Crystal record: KGaSSe (C2/m)

This crystal was derived from InGaSSe (C2/m; itself made from InSe by substitution) by replacing In by K.

We optimised the atoms and lattice with plane-wave r2SCAN+rVV10 in our DFT code, keeping the symmetry. We then ran G0W0@r2SCAN (VASP) on the result. For comparison we relaxed it with rVV10 (our DFT code).

Computing times, on virtual CPUs of a shared AMD EPYC server
Method | k-points | One run
r2SCAN+rVV10 (our DFT code) | 7×7×3 | 79 s on 1 CPU
rVV10 (our DFT code) | 7×7×3 | 43 s on 1 CPU
r2SCAN (our DFT code) | 7×7×3 | 40 s on 1 CPU
SCAN+rVV10 (VASP) | 7×7×3 | not given
HSE06 (our DFT code) | 4×4×2 | 70 s on 1 CPU
G0W0@r2SCAN (VASP) | 4×4×2 | not given
evGW0@PBEsol (VASP) | 4×4×2 | not given
One run is the wall time to compute the 8-atom cell from scratch, at fixed geometry with those k-points, plus any analysis of its bands, orbitals and charges, which differs between methods.

An atom moved by 1.6 Å as the cell relaxed, so its bonds may not be those that it was built with. The cell's proportions changed by 26% as it relaxed. A machine-learned potential finds that this structure, once disturbed, distorts and gains at least 122 meV per atom. The G0W0@r2SCAN gap is rough, as its basis and k-mesh aren't fully converged. The formation energy's elemental references include the S8 molecule.

Property | r2SCAN+rVV10 | G0W0@r2SCAN | rVV10
Band gap (eV) | 1.63 | 2.73 | 1.01
Formation energy (eV/atom) | −1.026 | n/a | −0.890
Volume per atom (Å³) | 25.58 | n/a | 26.55
Harmonic-mean electron mass (m_e) | 0.943 | n/a | 0.188
Highest TO phonon at Γ (cm⁻¹) | 341 | n/a | 316

In r2SCAN+rVV10 the gap is indirect; the valence edge is mainly Se p and S p. The self-consistent evGW0@PBEsol in the program VASP gives a band gap of 2.57 eV.

At 0 K, r2SCAN+rVV10 finds it unstable, with imaginary vibration at the zone centre (down to 47i cm⁻¹).

Monoclinic, C2/m (No. 12), with a = 12.537 Å, b = 3.607 Å, c = 10.367 Å, β = 119.2°
S 4i (0.3870, 0, 0.0579)
Ga 4i (0.2358, 0, 0.1245)
Se 4i (0.2176, 0, 0.6891)
K 4i (0.0612, 0, 0.3278)